Trigonal SrPbPt2F12 from first principles

This crystal was derived from BaRhF6 (R-3m) by replacing Ba by Pb, then replacing Rh by Pt, then replacing 50% of the Pb by Sr in an ordered pattern.

How was it computed?
HSE06: hybrid DFT (VASP), gave the structure
r2SCAN: meta-GGA DFT (VASP), relaxed for itself
SevenNet-0: machine-learned potential, relaxed for itself
r2SCAN-L: meta-GGA DFT (VASP), at the HSE06 geometry

Computing times, on virtual CPUs of a shared Intel Xeon server
Method | k-points | One run
HSE06 (VASP) | 3×3×3 | 18 min on 16 CPUs
r2SCAN (VASP) | 4×4×4 | 7.1 min on 2 CPUs
r2SCAN-L (VASP) | 4×4×4 | 4.1 min on 2 CPUs
HSE06+BSE (VASP) | 4×4×4 | 19 min on 16 CPUs
SevenNet-0 | n/a | under 1 s on 1 CPU
One run is the wall time to compute the 16-atom cell from scratch, at fixed geometry with those k-points, plus any analysis of its bands, orbitals and charges, which differs between methods. Semilocal runs correct the energies, forces and stresses of HSE06 (VASP) for a coarse k-mesh, and a single run's time leaves them out. The time of a method with +BSE in its name includes its semilocal bands and screening, but not the run whose gap it borrows.

Spin-orbit coupling is left out of the properties listed below, though the crystal holds Pb and Pt. r2SCAN-L is an orbital-free form of r2SCAN, which takes the density's Laplacian in place of the kinetic energy density. r2SCAN-L typically makes a semiconductor's gap 0.8 eV too narrow. The HSE06 k-mesh is coarse, which can put its gap about 0.05 eV off.

What does the calculation predict?
Property | HSE06 | r2SCAN | SevenNet-0 | r2SCAN-L
Band gap (eV) | 4.30 | 2.59 | n/a | 2.51
Formation energy (eV/atom) | −2.177 | −2.301 | −2.020 | n/a
Volume per atom (Å³) | 13.79 | 13.45 | 14.18 | n/a
Harmonic-mean hole mass (m_e) | n/a | 2.14 | n/a | n/a

In HSE06 the gap is indirect; the conduction edge is mainly Pt d and F p. TASK in the program GPAW has no result, as it didn't converge within the allowed steps. Excitons were added by the Bethe-Salpeter equation (HSE06+BSE, in VASP), on r2SCAN bands moved rigidly to the gap of HSE06. A supercell's folded zone can make an indirect gap and its exciton count as direct. In tests, such excitons' binding energies lay 10 to 90% above those of published calculations. The ions are held still. In a polar crystal their screening weakens the real binding, at times severalfold if it is well under 1 eV. In HSE06+BSE, the lowest direct exciton's binding energy is 3.87 eV. The binding energy counts from the smallest direct gap, and that exciton is dark or weak.

What is known of its stability?
At 0 K, SevenNet-0 finds it unstable, with imaginary vibration at the zone centre (down to 58i cm⁻¹).

Where are the atoms?
data_SrPbPt2F12
_symmetry_space_group_name_H-M 'R-3m'
_symmetry_Int_Tables_number 166
_cell_length_a 7.329
_cell_length_b 7.329
_cell_length_c 14.227
_cell_angle_alpha 90
_cell_angle_beta 90
_cell_angle_gamma 120
loop_
_atom_site_label
_atom_site_fract_x
_atom_site_fract_y
_atom_site_fract_z
F1 0.2151 0.4302 0.0004
F2 0.1177 0.2353 0.1611
Pt1 0 0 0.2479
Sr1 0 0 0
Pb1 0 0 0.5

Pt has 6 F at 1.94 Å.